Crystal record: Sr2RhAg (P4/mmm)

This crystal was modelled from Sr2PdAg (P4/mmm) by replacing Pd by Rh.

Structure relaxed by r2SCAN in our DFT code. Relaxed separately: the hybrid HSE06 (our DFT code).

Computing times, on virtual CPUs of a shared AMD EPYC server
Method | k-points | One run
r2SCAN (our DFT code) | 10×10×5 | 41 s on 1 CPU
TM (VASP) | 10×10×5 | not given
MS2 (GPAW) | 10×10×5 | not given
HISS (our DFT code) | 8×8×4 | 72 s on 2 CPUs
HSE06 (our DFT code) | 8×8×4 | 68 s on 2 CPUs
One run is the wall time to compute the 4-atom cell from scratch, at fixed geometry with those k-points, plus any analysis of its bands, orbitals and charges, which differs between methods.

The plasma energy is the unscreened one, from the bands' slopes on the Fermi surface, which was sampled on a fine grid of its own, and not on the k-mesh. It is not the plasmon's energy, which is shifted by transitions between bands. Among metals that have been measured, Drude fits to optical data mostly come within 10% of such values for simple and noble metals. They are up to about 40% lower for transition metals and their compounds, and lower still for strongly correlated ones. The mean over directions is a root mean square. The product ρλ of resistivity and mean free path follows from the Fermi surface alone, which was sampled on a fine grid of its own, and not on the k-mesh. It assumes one mean free path λ for all electrons, and gives neither ρ nor λ by itself. The smaller it is, the less resistivity a thin film's or wire's surfaces add. As a guide to real films it is rough: among metals that have been measured, fits to resistivity against thickness match it for some, and are larger for most, at times tenfold. The mean over directions is a harmonic one. HSE06 tends to make a metal's bands too wide and its moments too large, so a GGA is often nearer to measurement.

{"space_group": "P4/mmm (No. 123)", "abc_angstrom": [3.647, 3.647, 7.875], "angles": [90, 90, 90], "sites": [["Sr", "2g", 0, 0, 0.2236], ["Rh", "1c", 0.5, 0.5, 0], ["Ag", "1d", 0.5, 0.5, 0.5]]}

At 0 K, PBEsol in our DFT code finds an imaginary vibration in a supercell of 128 atoms, which may only come from too few k-points, though PBEsol in the program VASP finds no imaginary vibration at the zone centre.

Formation energy (eV/atom): r2SCAN gives −0.193, HSE06 gives −0.224
Volume per atom (Å³): r2SCAN gives 26.19, HSE06 gives 26.76
Drude plasma energy (mean over directions), in eV: r2SCAN gives 3.53
Resistivity times mean free path, ρλ (mean over directions), in 10⁻¹⁶ Ω m²: r2SCAN gives 27.4

It has no band gap in r2SCAN. It has none in HISS or HSE06 either. Local-orbital LDA in the program SIESTA disagrees on the volume per atom, giving 23.96 Å³. LDA in the program VASP disagrees on the volume per atom, giving 23.98 Å³.